Crystal record: Ru2GaP (P21)

The starting structure is that of FeSi (P2_13), with Fe replaced by Ru and Si replaced by equal parts of Ga and P in one ordered arrangement.

Method
PBE: plane-wave DFT (VASP), gave the structure
PET-OMAD-S: machine-learned potential, relaxed for itself

Computing times, on virtual CPUs of a shared server
Method | k-points | One run
PBE (VASP) | 6×6×6 | 3.7 min on 1 CPU
PET-OMAD-S | n/a | under 1 s on 1 CPU
One run is the wall time to compute the 8-atom cell from scratch, at fixed geometry with those k-points, plus any analysis of its bands, orbitals and charges, which differs between methods.

The formation energy's elemental references include orthorhombic P.

Structure
The crystal is monoclinic (P21). Its primitive cell in extended XYZ format, in Å:
8
Lattice="4.7758 0 -0.1925 0 4.8245 0 -0.1924 0 4.8597" pbc="T T T"
P 1.917 3.247 0.781
P 2.666 0.835 3.886
Ga 0.26 4.072 3.21
Ga 4.323 1.66 1.458
Ru 1.785 0.545 1.769
Ru 0.542 1.784 4.249
Ru 2.799 2.957 2.898
Ru 4.042 4.196 0.418

Properties
Property | Method and value
Formation energy (eV/atom) | PBE gives −0.412, PET-OMAD-S gives −0.491
Volume per atom (Å³) | PBE gives 13.97, PET-OMAD-S gives 13.48
Bulk modulus (GPa) | PBE gives 174, PET-OMAD-S gives 182
Highest TO phonon at Γ (cm⁻¹) | PBE gives 427, PET-OMAD-S gives 442

It has no band gap in PBE. Local-orbital PBE in the program CP2K has no result, as it failed a test of convergence.

Stability
At 0 K, PBE finds no imaginary vibration at the zone centre.